Crystal record: CrIrSe (Cmcm)

This crystal was modelled from CrIrTe (Cmcm) by replacing Te by Se.

The geometry is from r2SCAN+D3(BJ) (our DFT code, 500 eV cutoff) under symmetry constraints. Single-point runs followed with the hybrid HSE12 (our DFT code). Values from the hybrid HSE06+D3(BJ) (our DFT code) and rVV10 (our DFT code) follow a separate relaxation.

Computing times, on virtual CPUs of a shared AMD EPYC server
Method | k-points | One run
r2SCAN+D3(BJ) (our DFT code) | 10×10×10 | 1.8 min on 1 CPU
r2SCAN+D3(BJ) (VASP) | 10×10×10 | not given
rVV10 (our DFT code) | 10×10×10 | 70 s on 1 CPU
r2SCAN+rVV10 (our DFT code) | 10×10×10 | 64 s on 1 CPU
HSE12 (our DFT code) | 8×8×8 | 55 s on 8 CPUs
HSE06+D3(BJ) (our DFT code) | 8×8×8 | 40 s on 8 CPUs
PBEsol+DMFT (w2dynamics) | 10×10×10 | not given
One run is the wall time to compute the 6-atom cell from scratch, at fixed geometry with those k-points, plus any analysis of its bands, orbitals and charges, which differs between methods. DMFT's k-points and times are for primitive cells, which can have fewer atoms, and one run covers its bands and all the iterations of its loop.

The properties listed below are for a state with no moment on Cr. HSE06+D3(BJ) (our DFT code): In tests on layered crystals, this functional made a layer's own lattice about 1% too small, and put the layers about 3% too close. HSE06+D3(BJ) tends to make a metal's bands too wide and its moments too large, so a GGA is often nearer to measurement. HSE12 tends to make a metal's bands too wide and its moments too large, so a GGA is often nearer to measurement. HSE12 is a refit of the screened hybrid HSE06, with more exact exchange. The density of states is a broadened average over interpolated bands, and can be 20% or more from the value at the Fermi level itself.

Property | Method and value
Formation energy (eV/atom) | r2SCAN+D3(BJ) gives −0.254, HSE06+D3(BJ) gives 0.019, rVV10 gives −0.250
Volume per atom (Å³) | r2SCAN+D3(BJ) gives 17.58, HSE06+D3(BJ) gives 16.47, rVV10 gives 18.41
Bulk modulus (GPa) | rVV10 gives 66
Density of states at E_F (states/eV per atom) | r2SCAN+D3(BJ) gives 0.41, HSE06+D3(BJ) gives 0.24, rVV10 gives 0.48, HSE12 gives 0.21
Shear modulus (GPa) | rVV10 gives 48
Highest phonon at Γ (cm⁻¹) | r2SCAN+D3(BJ) gives 345, HSE06+D3(BJ) gives 381, rVV10 gives 320

It has no band gap in r2SCAN+D3(BJ), and the states at the Fermi level are mainly Cr d and Ir d. It has none in HSE12 or HSE06+D3(BJ) either. VdW-DF2 in the program VASP disagrees on the volume per atom, giving 20.07 Å³. Dynamical mean-field theory (PBEsol+DMFT in w2dynamics; U = 4.5 eV and J = 0.7 eV on Cr d; a static U of 3 eV on Se p) describes the paramagnet at 600 K. Such results depend on U and J, and some true Mott insulators stay metals. The paramagnet is a Fermi liquid. It has a mass enhancement of 1.2 and no large unscreened d moment.

At 0 K, r2SCAN+D3(BJ) finds no imaginary vibration at the zone centre.

Orthorhombic, Cmcm (No. 63), with a = 3.697 Å, b = 15.068 Å, c = 3.787 Å
Cr 4c (0, 0.0474, 3/4)
Se 4c (0, 0.3330, 1/4)
Ir 4c (0, 0.5601, 1/4)